Computed properties of NdAuAl (P-62m)

This crystal was built from NdCuAl (P-62m) by replacing Cu by Au.

Method
PBEsol: plane-wave DFT (VASP), gave the structure
PET-OMat-S: machine-learned potential, relaxed for itself
v2-sregTM: meta-GGA DFT (VASP), at the PBEsol geometry

Computing times, on virtual CPUs of a shared Intel Xeon server
Method | k-points | One run
PBEsol (VASP) | 6×6×8 | 2.7 min on 16 CPUs
v2-sregTM (VASP) | 6×6×8 | 11 min on 6 CPUs
r2SCAN (VASP) | 6×6×8 | 5.6 min on 16 CPUs
PET-OMat-S | n/a | under 1 s on 1 CPU
One run is the wall time to compute the 9-atom cell from scratch, at fixed geometry with those k-points, plus any analysis of its bands, orbitals and charges, which differs between methods.

PBEsol: Without U the 4f levels lie too near the Fermi level. v2-sregTM: Without U the 4f levels lie too near the Fermi level. v2-sregTM is a simplified and regularised form of Tao and Mo's meta-GGA. The density of states is a broadened average over interpolated bands, and can be 20% or more from the value at the Fermi level itself. The spins were started parallel, and another order may lie lower. A review of the runs doubts the density of states, spin moment per atom and formation energy from PBEsol (VASP), as the run may have ended in a false, metastable or unconverged electronic or spin state.

Structure
The crystal is hexagonal (P-62m). Its primitive cell in POSCAR format:
NdAuAl
1.0
7.2426 0 0
-3.6213 6.2723 0
0 0 4.2283
Al Au Nd
3 3 3
Direct
0.7671 0 0.5
0.2329 0.2329 0.5
0 0.7671 0.5
0 0 0
0.3333 0.6667 0.5
0.6667 0.3333 0.5
0.4269 0 0
0.5731 0.5731 0
0 0.4269 0

Properties
Property | Method and value
Formation energy (eV/atom) | PBEsol gives −0.721, PET-OMat-S gives −0.747
Spin moment per atom (μB) | PBEsol gives 1.16, v2-sregTM gives 1.12
Volume per atom (Å³) | PBEsol gives 21.34, PET-OMat-S gives 22.65
Bulk modulus (GPa) | PET-OMat-S gives 81
Density of states at E_F (states/eV per atom) | PBEsol gives 2.27, v2-sregTM gives 1.12

It has no band gap in PBEsol, and the states at the Fermi level are mainly Nd f. With 7×7×11 k-points in place of 6×6×8, PBEsol gives a density of states at E_F of 1.99 states/eV per atom. All-electron WC in the program FLEUR disagrees on the density of states at E_F, giving 5.03 states/eV per atom.

Stability
At 0 K, PET-OMat-S finds no imaginary vibration in a supercell of 18 atoms.